Relaxed structures from a DFT study of Ge on S's site in HfS2 (P-3m1)

They can include metastable forms and reference structures, such as a clean host or a free molecule. Learned potentials proposed many of the starting structures, and made any amorphous part.

A periodic cell (GeHf36S71, charge +2), relaxed in r2SCAN+rVV10:
108
Lattice="10.8913 -6.2881 -5.8801 0 12.5762 -5.8801 10.8913 6.2881 5.8801" pbc="T T T"
Hf 10.904 6.081 -11.573
Ge 10.89 7.606 -9.228
S 9.202 7.41 -7.487
S 12.603 7.408 -7.486
S 7.273 4.152 -7.37
S 14.532 4.151 -7.377
S 5.454 7.323 -7.381
S 16.354 7.328 -7.387
S 9.087 1.007 -7.298
S 12.717 1.005 -7.3
S 10.902 4.188 -7.346
S 3.624 10.475 -7.319
S 7.283 10.488 -7.338
S 10.902 10.516 -7.34
S 14.522 10.49 -7.34
S 18.183 10.477 -7.321
S 10.901 -2.18 -7.193
Hf 7.205 6.227 -5.968
Hf 14.595 6.231 -5.981
Hf 9.095 3.124 -5.922
Hf 12.712 3.124 -5.926
Hf 10.899 6.263 -5.875
Hf 5.461 9.417 -5.927
Hf 16.346 9.419 -5.93
Hf 9.103 9.51 -5.875
Hf 12.704 9.51 -5.877
Hf 7.253 0.039 -5.823
Hf 10.902 -0.015 -5.838
Hf 14.557 0.041 -5.829
Hf 1.838 9.377 -5.84
Hf 19.97 9.378 -5.842
Hf 3.645 12.533 -5.844
Hf 18.158 12.531 -5.843
S 7.325 8.326 -4.557
S 14.482 8.325 -4.561
S 10.905 2.111 -4.456
S 14.529 2.118 -4.454
S 5.489 5.235 -4.511
S 16.313 5.236 -4.518
S 9.068 5.266 -4.524
S 12.738 5.268 -4.532
S 3.694 8.328 -4.463
S 18.112 8.328 -4.467
S 10.903 8.373 -4.488
S 5.486 11.487 -4.455
S 9.097 11.544 -4.46
S 12.709 11.545 -4.46
S 16.318 11.485 -4.452
S 9.083 -1.078 -4.414
S 12.726 -1.08 -4.421
S 7.278 2.119 -4.449
S 1.939 11.413 -4.361
S 19.865 11.412 -4.362
S 7.281 10.444 -1.473
S 14.525 10.444 -1.469
S 9.097 13.605 -1.452
S 12.708 13.606 -1.451
S 5.431 1.055 -1.406
S 9.081 1.067 -1.444
S 12.726 1.068 -1.443
S 16.375 1.055 -1.406
S 3.682 4.196 -1.439
S 7.26 4.184 -1.419
S 10.903 4.194 -1.433
S 14.549 4.182 -1.415
S 18.128 4.195 -1.431
S 5.451 7.296 -1.44
S 9.088 7.314 -1.434
S 12.72 7.313 -1.432
S 16.356 7.294 -1.434
S 10.903 10.46 -1.447
S 10.904 16.735 -1.359
S 1.712 1.032 -1.227
S 20.092 1.033 -1.222
Hf 1.998 3.223 -0.054
Hf 5.48 9.41 -0.052
Hf 7.294 12.566 -0.061
Hf 14.507 12.566 -0.058
Hf 7.261 0.001 -0.027
Hf 10.903 0.045 -0.029
Hf 14.547 0.001 -0.026
Hf 9.099 3.156 0.004
Hf 12.707 3.156 0.006
Hf 19.812 3.221 -0.042
Hf 7.287 6.282 0.018
Hf 10.903 6.291 0.013
Hf 14.518 6.278 0.023
Hf 9.094 9.416 -0.014
Hf 12.711 9.415 -0.012
Hf 16.326 9.406 -0.048
Hf 10.901 12.545 0.003
Hf 5.518 3.132 0.063
Hf 16.292 3.129 0.068
S 10.902 2.101 1.443
S 7.26 8.39 1.427
S 10.901 8.381 1.439
S 14.544 8.389 1.43
S 9.064 11.513 1.417
S 12.74 11.512 1.418
S 3.631 2.104 1.469
S 7.29 2.074 1.455
S 14.515 2.074 1.457
S 18.175 2.099 1.475
S 5.468 5.243 1.461
S 9.091 5.236 1.453
S 12.713 5.236 1.456
S 16.339 5.241 1.465
S 10.902 14.613 1.462

A periodic cell (GeHf36S71, charge +4), relaxed in r2SCAN+rVV10:
108
Lattice="10.8913 -6.2881 -5.8801 0 12.5762 -5.8801 10.8913 6.2881 5.8801" pbc="T T T"
Ge 10.892 8.387 -8.648
S 9.067 1.033 -7.256
S 12.72 1.033 -7.253
S 7.263 4.197 -7.276
S 14.521 4.195 -7.274
S 5.453 7.332 -7.274
S 16.33 7.332 -7.275
S 9.153 7.377 -7.303
S 12.63 7.376 -7.303
S 10.891 10.391 -7.299
S 3.614 10.473 -7.251
S 18.171 10.472 -7.255
S 10.894 -2.164 -7.233
S 10.892 4.222 -7.238
S 7.291 10.46 -7.238
S 14.492 10.459 -7.241
Hf 10.892 -0.005 -5.839
Hf 7.22 0.068 -5.783
Hf 14.563 0.067 -5.776
Hf 9.08 3.126 -5.848
Hf 12.703 3.125 -5.846
Hf 7.169 6.231 -5.82
Hf 14.614 6.232 -5.821
Hf 1.857 9.358 -5.771
Hf 5.436 9.44 -5.844
Hf 16.349 9.44 -5.848
Hf 19.928 9.359 -5.778
Hf 3.63 12.573 -5.836
Hf 7.247 12.575 -5.844
Hf 14.538 12.575 -5.848
Hf 18.155 12.573 -5.84
Hf 10.892 6.232 -5.692
Hf 9.031 9.454 -5.691
Hf 12.754 9.455 -5.691
S 9.069 -1.131 -4.443
S 12.713 -1.131 -4.439
S 7.253 2.115 -4.386
S 10.89 2.077 -4.403
S 14.529 2.117 -4.383
S 5.441 5.231 -4.405
S 9.038 5.244 -4.396
S 12.745 5.245 -4.396
S 16.343 5.233 -4.405
S 7.249 8.343 -4.394
S 14.536 8.344 -4.395
S 3.651 8.361 -4.38
S 18.134 8.364 -4.384
S 5.434 11.531 -4.4
S 16.351 11.532 -4.404
S 1.744 11.56 -4.437
S 9.102 11.55 -4.393
S 12.684 11.552 -4.393
S 20.04 11.561 -4.44
S 10.893 8.38 -4.35
S 3.755 4.258 -1.476
S 18.031 4.259 -1.482
S 10.894 16.619 -1.472
S 9.081 1.037 -1.393
S 12.702 1.037 -1.396
S 1.764 1.077 -1.353
S 5.442 1.06 -1.371
S 16.342 1.059 -1.376
S 20.023 1.076 -1.356
S 7.251 4.196 -1.385
S 10.891 4.2 -1.409
S 14.531 4.197 -1.391
S 5.449 7.319 -1.385
S 9.069 7.33 -1.385
S 12.712 7.332 -1.388
S 16.334 7.321 -1.39
S 7.272 10.472 -1.405
S 10.892 10.484 -1.385
S 14.512 10.473 -1.407
S 9.09 13.624 -1.382
S 12.695 13.625 -1.381
Hf 2.048 3.274 -0.179
Hf 19.737 3.275 -0.185
Hf 10.893 18.594 -0.187
Hf 9.08 3.171 0.016
Hf 12.704 3.171 0.014
Hf 10.892 6.3 0.042
Hf 5.476 9.415 0.017
Hf 9.091 9.421 0.046
Hf 12.694 9.421 0.045
Hf 16.309 9.416 0.014
Hf 7.288 12.556 0.018
Hf 14.495 12.555 0.018
Hf 10.892 0.101 0.059
Hf 5.526 3.14 0.104
Hf 16.257 3.141 0.095
Hf 7.282 6.296 0.076
Hf 14.501 6.297 0.072
Hf 10.893 12.547 0.078
S 3.564 2.137 1.445
S 18.22 2.138 1.438
S 7.287 2.086 1.497
S 10.894 2.099 1.47
S 14.5 2.087 1.492
S 5.456 5.241 1.508
S 9.09 5.226 1.485
S 12.696 5.225 1.483
S 16.328 5.241 1.501
S 7.259 8.395 1.487
S 10.893 8.379 1.486
S 14.527 8.394 1.485
S 9.062 11.519 1.488
S 12.722 11.518 1.49
S 10.891 14.657 1.509

A periodic cell (GeHf36S71, charge -1, atomic moments summing to 0.6 μB), relaxed in r2SCAN+rVV10:
108
Lattice="10.8913 -6.2881 -5.8801 0 12.5762 -5.8801 10.8913 6.2881 5.8801" pbc="T T T"
Hf 10.888 6.287 -11.734
S 10.895 -2.103 -7.279
S 9.082 1.044 -7.309
S 12.701 1.045 -7.304
S 7.26 4.187 -7.32
S 10.891 4.193 -7.31
S 14.519 4.189 -7.316
S 5.444 7.333 -7.32
S 9.092 7.342 -7.323
S 12.693 7.341 -7.317
S 16.335 7.333 -7.314
S 3.631 10.483 -7.31
S 7.264 10.475 -7.312
S 10.892 10.462 -7.318
S 14.515 10.474 -7.306
S 18.145 10.476 -7.311
Hf 9.079 -3.152 -5.861
Hf 14.508 -0.022 -5.872
Hf 9.073 3.133 -5.882
Hf 12.707 3.134 -5.878
Hf 7.257 6.283 -5.896
Hf 10.892 6.279 -5.869
Hf 14.523 6.283 -5.889
Hf 5.437 9.431 -5.884
Hf 9.071 9.433 -5.871
Hf 12.709 9.43 -5.866
Hf 16.342 9.431 -5.876
Hf 14.526 12.577 -5.876
Hf 18.159 12.577 -5.862
Hf 12.696 -3.152 -5.821
Hf 10.889 -0.013 -5.847
Hf 3.621 12.575 -5.845
S 7.256 2.102 -4.45
S 5.451 5.241 -4.458
S 9.069 5.242 -4.453
S 16.33 5.24 -4.452
S 3.638 8.372 -4.451
S 7.261 8.374 -4.454
S 9.06 -1.014 -4.428
S 12.714 -1.004 -4.416
S 10.888 2.111 -4.439
S 14.523 2.106 -4.444
S 12.708 5.242 -4.448
S 10.888 8.38 -4.44
S 14.518 8.375 -4.447
S 18.145 8.374 -4.446
S 1.84 11.49 -4.427
S 5.46 11.513 -4.439
S 9.081 11.525 -4.45
S 12.698 11.526 -4.447
S 16.323 11.517 -4.441
S 19.936 11.496 -4.43
Ge 10.892 -4.201 -4.205
S 5.44 1.04 -1.425
S 9.075 1.043 -1.436
S 12.705 1.044 -1.433
S 16.332 1.039 -1.43
S 19.963 1.041 -1.417
S 1.81 1.05 -1.394
S 3.638 4.193 -1.408
S 7.265 4.189 -1.429
S 10.891 4.19 -1.429
S 14.511 4.19 -1.43
S 18.134 4.195 -1.427
S 5.447 7.338 -1.428
S 9.077 7.334 -1.43
S 12.703 7.334 -1.43
S 16.328 7.339 -1.433
S 7.261 10.475 -1.428
S 10.889 10.473 -1.43
S 14.517 10.473 -1.431
S 9.071 13.61 -1.431
S 12.706 13.611 -1.433
S 10.888 16.747 -1.426
Hf 7.254 0.002 0
Hf 10.89 0.001 -0.008
Hf 5.421 3.139 0.009
Hf 9.064 3.142 0
Hf 12.711 3.142 0.003
Hf 16.353 3.139 0.001
Hf 7.254 6.281 -0.003
Hf 10.889 6.282 0.002
Hf 14.525 6.281 -0.002
Hf 18.162 6.267 -0.002
Hf 5.44 9.42 0.001
Hf 9.072 9.429 0.004
Hf 12.706 9.429 0.003
Hf 16.338 9.421 -0.002
Hf 7.264 12.577 0.002
Hf 10.889 12.577 -0.002
Hf 14.514 12.578 -0.004
Hf 9.082 15.731 0
Hf 12.696 15.734 -0.001
S 7.272 2.087 1.436
S 10.89 2.086 1.428
S 14.513 2.09 1.435
S 18.117 2.082 1.45
S 5.451 5.241 1.441
S 9.075 5.237 1.435
S 12.704 5.239 1.437
S 16.332 5.239 1.435
S 7.259 8.381 1.435
S 10.889 8.38 1.436
S 14.52 8.381 1.435
S 9.075 11.523 1.437
S 12.705 11.524 1.434
S 10.89 14.664 1.434
S 3.675 2.077 1.465

A periodic cell (GeHf18S35, atomic moments summing to 1.2 μB), relaxed in r2SCAN+rVV10:
54
Lattice="10.8913 0 0 5.4457 9.4321 0 0 0 11.7602" pbc="T T T"
S 3.564 2.068 1.386
S 7.216 2.063 1.386
S 5.396 5.21 1.395
S 9.028 5.239 1.396
S 12.655 5.21 1.385
S 7.228 8.339 1.386
S 10.854 8.364 1.387
S 14.471 8.355 1.376
Ge 10.776 1.999 1.687
S 1.877 1.08 4.41
S 5.509 1.079 4.397
S 9.169 1.085 4.399
S 3.695 4.218 4.416
S 7.334 4.222 4.414
S 10.966 4.211 4.41
S 5.517 7.365 4.409
S 9.143 7.364 4.403
S 12.782 7.354 4.395
Hf 3.696 0.025 5.835
Hf 7.318 0.02 5.804
Hf 5.518 3.174 5.837
Hf 3.707 6.318 5.839
Hf 7.333 6.322 5.835
Hf 10.959 6.316 5.828
Hf 0.075 0.019 5.858
Hf 1.888 3.172 5.861
Hf 9.148 3.178 5.855
S 3.704 2.115 7.272
S 7.333 2.107 7.256
S 10.958 2.117 7.28
S 5.519 5.266 7.27
S 9.148 5.275 7.27
S 12.774 5.274 7.269
S 7.339 8.412 7.277
S 10.967 8.414 7.255
S 14.578 8.42 7.26
S 1.761 1.021 10.286
S 5.395 1.025 10.289
S 9.05 1.038 10.302
S 3.581 4.16 10.273
S 7.186 4.176 10.277
S 10.833 4.16 10.287
S 5.4 7.265 10.263
S 9.033 7.31 10.273
S 12.659 7.305 10.281
Hf 5.411 3.113 11.729
Hf 12.691 3.145 11.682
Hf 9.006 3.155 11.69
Hf 7.214 6.252 11.718
Hf 10.827 6.265 11.728
Hf 14.474 6.266 11.728
Hf 5.413 9.339 11.65
Hf 9.015 9.389 11.729
Hf 12.655 9.397 11.692

A periodic cell (GeHf18S35, charge +2), relaxed in r2SCAN+rVV10:
54
Lattice="10.8913 0 0 5.4457 9.4321 0 0 0 11.7602" pbc="T T T"
Hf 8.924 3.23 0.013
Hf 10.848 6.314 0.009
Hf 5.454 3.187 0.051
Hf 7.243 6.313 0.103
Hf 14.519 6.366 0.074
S 3.528 2.136 1.415
S 12.674 5.222 1.425
S 10.852 8.405 1.416
S 7.098 2.034 1.475
S 5.407 5.272 1.494
S 9.062 5.255 1.485
S 7.245 8.421 1.462
S 14.402 8.472 1.48
Ge 9.955 1.48 2.05
S 9.253 1.149 4.25
S 1.885 1.111 4.389
S 5.514 1.106 4.375
S 3.702 4.241 4.408
S 7.333 4.237 4.4
S 10.985 4.222 4.389
S 5.522 7.392 4.4
S 9.14 7.389 4.383
S 12.789 7.377 4.371
Hf 7.25 0.001 5.812
Hf 3.701 0.062 5.796
Hf 5.513 3.198 5.838
Hf 3.712 6.33 5.838
Hf 7.329 6.332 5.806
Hf 10.968 6.331 5.782
Hf 0.149 0.018 5.878
Hf 1.916 3.196 5.873
Hf 9.159 3.271 5.87
S 7.377 2.107 7.209
S 10.972 8.436 7.244
S 14.582 8.487 7.212
S 3.715 2.127 7.281
S 10.943 2.136 7.26
S 5.525 5.289 7.276
S 9.163 5.313 7.271
S 12.766 5.302 7.267
S 7.364 8.428 7.278
S 5.379 1.109 10.29
S 3.66 4.29 10.258
S 5.418 7.3 10.335
S 9.026 7.337 10.33
S 12.688 7.33 10.317
S 1.726 1.109 10.376
S 9.094 1.105 10.418
S 10.827 4.121 10.432
S 7.199 4.23 10.354
Hf 7.149 0.007 11.648
Hf 2.005 3.303 11.605
Hf 5.475 9.324 11.687
Hf 3.604 0.009 11.755

A periodic cell (GeHf36S71, charge +2), relaxed in r2SCAN+rVV10:
108
Lattice="10.8913 -6.2881 -5.8801 0 12.5762 -5.8801 10.8913 6.2881 5.8801" pbc="T T T"
Ge 9.993 7.746 -9.668
S 9.156 7.377 -7.489
S 7.223 4.155 -7.369
S 5.391 7.327 -7.372
S 12.693 7.335 -7.354
S 10.878 10.482 -7.362
S 9.046 0.998 -7.284
S 12.669 1.001 -7.281
S 10.876 4.176 -7.336
S 14.507 4.177 -7.322
S 16.331 7.329 -7.323
S 3.584 10.481 -7.307
S 7.237 10.49 -7.343
S 14.488 10.472 -7.328
S 18.148 10.471 -7.3
S 10.817 -2.217 -7.129
Hf 7.152 6.227 -5.965
Hf 9.047 3.132 -5.911
Hf 12.685 3.121 -5.909
Hf 16.332 3.159 -5.88
Hf 10.948 6.249 -5.878
Hf 14.525 6.285 -5.913
Hf 18.134 6.285 -5.857
Hf 5.427 9.416 -5.923
Hf 12.686 9.429 -5.889
Hf 16.296 9.428 -5.889
Hf 9.071 9.511 -5.895
Hf 7.181 0.034 -5.819
Hf 10.843 -0.012 -5.816
Hf 14.537 0.067 -5.827
Hf 1.819 9.372 -5.827
Hf 19.928 9.386 -5.817
Hf 3.621 12.543 -5.839
S 9.033 5.294 -4.553
S 7.29 8.327 -4.563
S 5.438 5.242 -4.501
S 12.698 5.232 -4.466
S 10.839 8.363 -4.496
S 14.482 8.373 -4.463
S 5.442 11.496 -4.453
S 9.053 11.529 -4.47
S 12.654 11.518 -4.468
S 16.274 11.519 -4.464
S 12.708 -1.107 -4.445
S 9.014 -1.031 -4.377
S 7.224 2.134 -4.443
S 10.856 2.11 -4.445
S 14.491 2.108 -4.426
S 16.298 5.24 -4.441
S 3.648 8.349 -4.446
S 18.098 8.381 -4.419
S 1.822 11.481 -4.409
S 19.863 11.57 -4.385
S 12.665 1.059 -1.462
S 16.281 1.063 -1.459
S 3.684 4.232 -1.493
S 14.473 10.464 -1.458
S 5.394 1.06 -1.414
S 9.04 1.064 -1.449
S 7.22 4.198 -1.42
S 10.836 4.205 -1.443
S 14.439 4.21 -1.445
S 18.067 4.207 -1.394
S 5.42 7.327 -1.422
S 9.037 7.341 -1.427
S 12.663 7.337 -1.437
S 16.297 7.312 -1.438
S 7.239 10.481 -1.427
S 10.851 10.491 -1.426
S 9.05 13.63 -1.399
S 12.656 13.616 -1.432
S 10.855 16.691 -1.404
S 1.722 1.063 -1.316
S 20.003 1.094 -1.27
Hf 2.02 3.266 -0.136
Hf 7.229 0.009 -0.033
Hf 10.869 0.026 -0.038
Hf 14.46 0 -0.016
Hf 18.041 -0.009 -0.05
Hf 9.073 3.155 0
Hf 12.67 3.155 -0.003
Hf 16.242 3.166 0.006
Hf 7.247 6.297 0.027
Hf 10.852 6.295 0.005
Hf 14.458 6.288 0.011
Hf 9.053 9.428 0.016
Hf 12.664 9.424 -0.004
Hf 16.281 9.4 -0.041
Hf 10.86 12.555 0.037
Hf 14.462 12.561 -0.041
Hf 10.907 18.67 -0.017
Hf 5.501 3.139 0.053
Hf 19.749 3.208 0.08
S 3.57 2.122 1.431
S 10.847 2.081 1.43
S 14.436 2.079 1.433
S 12.657 5.241 1.447
S 10.862 8.383 1.45
S 14.487 8.394 1.434
S 12.694 11.518 1.445
S 17.928 2.041 1.477
S 7.241 2.078 1.455
S 5.429 5.24 1.461
S 9.051 5.238 1.454
S 16.263 5.246 1.46
S 7.233 8.39 1.455
S 9.046 11.518 1.465
S 10.865 14.656 1.48

A periodic cell (GeHf18S35, charge +2), relaxed in r2SCAN+rVV10:
54
Lattice="10.8913 0 0 5.4457 9.4321 0 0 0 11.7602" pbc="T T T"
Hf 10.908 6.3 0.003
Hf 5.468 3.134 0.098
Hf 3.659 6.311 0.122
Hf 7.274 6.311 0.134
S 3.567 2.093 1.425
S 7.377 2.099 1.423
S 9.12 5.142 1.414
S 12.683 5.148 1.426
S 10.908 8.377 1.443
S 7.233 8.461 1.429
S 14.573 8.466 1.444
S 5.465 5.233 1.531
Ge 10.872 2.041 2.765
S 1.711 1.107 4.373
S 5.428 1.065 4.396
S 9.144 1.113 4.416
S 10.868 4.115 4.439
S 9.046 7.329 4.386
S 12.708 7.327 4.391
S 5.437 7.367 4.448
S 3.594 4.174 4.45
S 7.276 4.176 4.463
Hf 10.877 6.297 5.795
Hf 9.095 9.41 5.817
Hf 12.668 9.417 5.801
Hf 5.433 3.161 5.87
Hf 3.635 6.274 5.854
Hf 7.244 6.28 5.851
Hf 9.048 3.171 6.002
Hf 12.706 3.175 5.975
Hf 5.43 9.403 5.971
S 10.874 8.382 7.248
S 7.224 2.048 7.296
S 3.625 2.051 7.286
S 5.438 5.245 7.307
S 9.085 5.296 7.315
S 12.674 5.287 7.297
S 7.291 8.397 7.294
S 14.463 8.387 7.285
S 10.887 2.09 7.362
S 9.094 1.042 10.289
S 1.825 1.05 10.298
S 3.726 4.238 10.333
S 7.195 4.226 10.314
S 10.916 4.168 10.308
S 5.452 7.26 10.35
S 5.462 1.079 10.355
S 9.058 7.309 10.361
S 12.756 7.306 10.364
Hf 1.952 3.199 11.569
Hf 8.984 3.206 11.553
Hf 5.466 9.356 11.586
Hf 9.111 9.415 11.757
Hf 12.712 9.418 11.753

A periodic cell (GeHf18S35, charge +4), relaxed in r2SCAN+rVV10:
54
Lattice="10.8913 0 0 5.4457 9.4321 0 0 0 11.7602" pbc="T T T"
Hf 10.865 6.301 0.024
Hf 5.432 3.158 0.1
Hf 7.243 6.292 0.149
Hf 14.463 6.317 0.121
S 7.305 2.132 1.428
S 12.654 5.143 1.433
S 9.047 5.163 1.438
S 10.846 8.405 1.42
S 7.171 8.523 1.446
S 14.579 8.486 1.406
S 3.515 2.071 1.479
S 5.403 5.25 1.516
Ge 1.232 1.434 2.3
S 1.793 1.061 4.432
S 5.415 1.064 4.413
S 9.108 1.062 4.402
S 3.597 4.178 4.437
S 7.249 4.203 4.424
S 10.903 4.165 4.408
S 12.705 7.343 4.367
S 5.437 7.38 4.426
S 9.064 7.364 4.407
Hf 7.26 0.018 5.781
Hf 10.883 6.29 5.781
Hf 14.517 6.297 5.803
Hf 5.444 3.166 5.875
Hf 9.048 3.165 5.878
Hf 7.249 6.296 5.857
Hf 9.186 9.38 5.93
Hf 12.692 3.254 5.976
Hf 16.223 9.394 5.967
S 3.602 2.08 7.285
S 7.252 2.079 7.282
S 10.888 2.099 7.304
S 5.422 5.266 7.288
S 9.083 5.266 7.277
S 12.689 5.309 7.309
S 7.261 8.437 7.27
S 10.934 8.367 7.29
S 14.458 8.374 7.312
S 1.753 1.086 10.332
S 5.42 1.123 10.34
S 9.055 1.103 10.312
S 10.842 4.151 10.349
S 3.692 4.254 10.299
S 7.12 4.277 10.315
S 5.422 7.206 10.292
S 8.999 7.299 10.359
S 12.687 7.325 10.369
Hf 1.925 3.268 11.528
Hf 5.372 9.259 11.471
Hf 8.861 3.257 11.582
Hf 9.106 9.406 11.646
Hf 7.227 0.002 11.753

A periodic cell (GeHf36S71, charge +4), relaxed in r2SCAN+rVV10:
108
Lattice="10.8913 -6.2881 -5.8801 0 12.5762 -5.8801 10.8913 6.2881 5.8801" pbc="T T T"
Ge 12.228 7.599 -9.531
S 10.886 -2.17 -7.266
S 9.075 1.016 -7.279
S 12.724 1.024 -7.265
S 7.262 4.167 -7.303
S 10.895 4.19 -7.278
S 14.537 4.176 -7.28
S 5.437 7.324 -7.295
S 9.109 7.315 -7.301
S 12.71 7.324 -7.302
S 16.349 7.318 -7.28
S 3.603 10.442 -7.286
S 10.917 10.45 -7.296
S 7.263 10.468 -7.295
S 14.516 10.463 -7.276
S 18.174 10.46 -7.263
Hf 5.434 3.138 -5.865
Hf 9.073 3.114 -5.879
Hf 12.702 3.136 -5.852
Hf 7.248 6.27 -5.898
Hf 5.481 9.403 -5.853
Hf 9.082 9.417 -5.856
Hf 7.293 12.544 -5.853
Hf 14.538 12.578 -5.875
Hf 10.889 -0.001 -5.847
Hf 7.218 0.062 -5.804
Hf 14.559 0.066 -5.8
Hf 3.657 6.232 -5.829
Hf 10.808 6.227 -5.77
Hf 14.635 6.213 -5.804
Hf 16.332 9.424 -5.849
Hf 19.92 9.35 -5.794
Hf 12.709 9.517 -5.771
Hf 18.14 12.561 -5.85
S 12.719 -1.158 -4.464
S 9.071 -1.133 -4.463
S 20.061 11.559 -4.465
S 7.265 2.104 -4.4
S 10.892 2.066 -4.42
S 14.531 2.101 -4.396
S 5.472 5.228 -4.418
S 9.044 5.208 -4.407
S 16.374 5.207 -4.402
S 12.721 5.26 -4.446
S 14.504 8.345 -4.443
S 3.639 8.374 -4.404
S 7.271 8.359 -4.432
S 10.909 8.363 -4.427
S 18.143 8.357 -4.393
S 5.426 11.527 -4.441
S 9.092 11.514 -4.431
S 16.354 11.526 -4.417
S 1.791 11.606 -4.404
S 12.709 11.552 -4.403
S 3.752 4.236 -1.494
S 18.037 4.247 -1.493
S 10.903 16.623 -1.489
S 9.073 1.046 -1.414
S 12.72 1.042 -1.42
S 16.353 1.05 -1.399
S 1.778 1.058 -1.375
S 5.457 1.074 -1.405
S 20.014 1.072 -1.39
S 7.284 4.188 -1.398
S 10.889 4.179 -1.416
S 14.528 4.183 -1.403
S 5.462 7.304 -1.394
S 9.076 7.313 -1.403
S 12.712 7.323 -1.411
S 16.337 7.32 -1.404
S 7.28 10.459 -1.415
S 10.904 10.478 -1.401
S 14.521 10.473 -1.412
S 9.101 13.611 -1.39
S 12.711 13.588 -1.397
Hf 2.008 3.282 -0.231
Hf 19.732 3.269 -0.182
Hf 3.705 -0.055 -0.085
Hf 10.89 0.005 -0.015
Hf 12.697 3.141 0.015
Hf 5.592 3.176 0.027
Hf 10.909 6.281 0.028
Hf 14.505 6.287 0.043
Hf 5.481 9.402 0.005
Hf 9.103 9.406 0.023
Hf 12.711 9.404 0.032
Hf 7.296 12.544 0.007
Hf 12.742 15.556 0.028
Hf 9.13 3.135 0.051
Hf 16.257 3.134 0.077
Hf 7.303 6.3 0.076
Hf 10.891 12.517 0.078
S 18.218 2.125 1.42
S 3.54 2.059 1.48
S 7.264 2.08 1.476
S 10.905 2.065 1.463
S 14.508 2.074 1.481
S 5.456 5.208 1.478
S 9.099 5.224 1.481
S 12.706 5.221 1.468
S 16.329 5.233 1.481
S 7.274 8.382 1.479
S 10.901 8.366 1.467
S 14.529 8.376 1.47
S 9.074 11.502 1.481
S 12.723 11.501 1.483
S 10.914 14.663 1.482
Hf 10.856 6.036 5.642

A periodic cell (GeHf18S35, charge +1, atomic moments summing to 0.6 μB), relaxed in r2SCAN+rVV10:
54
Lattice="10.8913 0 0 5.4457 9.4321 0 0 0 11.7602" pbc="T T T"
Hf 8.902 3.114 0.041
Hf 10.775 6.233 0.035
Hf 16.225 9.29 0.031
Hf 8.969 9.355 0.031
Hf 5.414 3.089 0.062
Hf 7.171 6.235 0.088
Hf 14.46 6.285 0.062
S 3.502 2.058 1.448
S 12.612 5.15 1.446
S 10.795 8.327 1.448
S 7.099 1.975 1.486
S 5.349 5.182 1.492
S 8.992 5.214 1.484
S 7.196 8.321 1.485
S 14.338 8.301 1.484
Ge 10.297 1.74 2.049
S 9.292 1.175 4.204
S 1.914 1.125 4.397
S 5.516 1.11 4.375
S 3.709 4.235 4.42
S 7.343 4.24 4.4
S 11.005 4.235 4.393
S 5.532 7.378 4.4
S 9.155 7.381 4.396
S 12.796 7.364 4.371
Hf 0.139 0.036 5.835
Hf 7.271 0.006 5.781
Hf 3.704 0.057 5.808
Hf 5.532 3.201 5.839
Hf 9.179 3.247 5.84
Hf 3.72 6.332 5.837
Hf 7.342 6.332 5.819
Hf 10.98 6.319 5.796
Hf 1.913 3.203 5.885
S 7.393 2.104 7.195
S 11 8.44 7.233
S 14.598 8.491 7.193
S 3.726 2.132 7.281
S 10.951 2.127 7.26
S 5.531 5.29 7.279
S 9.175 5.301 7.266
S 12.785 5.306 7.281
S 7.361 8.433 7.266
S 5.329 1.006 10.337
S 3.587 4.162 10.29
S 8.967 7.271 10.339
S 12.613 7.251 10.335
S 1.644 1.024 10.447
S 9.014 1.011 10.395
S 7.145 4.144 10.371
S 10.784 4.053 10.446
S 5.349 7.251 10.366
Hf 1.925 3.209 11.673
Hf 12.571 9.348 11.716
